Relaxed structures: Cs2O

Biaxial strain was applied to Cs2O in the (0001) plane. Positive strain is tensile. The atoms and the rest of the lattice relaxed, so that the only stress is the imposed one.

Cs2O (R-3m), -1% biaxial strain in the (0001) plane, relaxed in PBE (VASP):
{"group": "R-3m", "cell": {"a": 4.221, "c": 22.572}, "sites": [["Cs", "6c", 0, 0, 0.2653], ["O", "3a", 0, 0, 0]]}

Cs2O (R-3m), -2% biaxial strain in the (0001) plane, relaxed in PBE (VASP):
{"group": "R-3m", "cell": {"a": 4.178, "c": 22.742}, "sites": [["Cs", "6c", 0, 0, 0.2651], ["O", "3a", 0, 0, 0]]}

Cs2O (R-3m), -3% biaxial strain in the (0001) plane, relaxed in PBE (VASP):
{"group": "R-3m", "cell": {"a": 4.136, "c": 22.888}, "sites": [["Cs", "6c", 0, 0, 0.2649], ["O", "3a", 0, 0, 0]]}

Cs2O (R-3m), -3% biaxial strain in the (0001) plane, other dimensions held, relaxed in PBE (VASP):
{"group": "R-3m", "cell": {"a": 4.136, "c": 22.424}, "sites": [["Cs", "6c", 0, 0, 0.2636], ["O", "3a", 0, 0, 0]]}
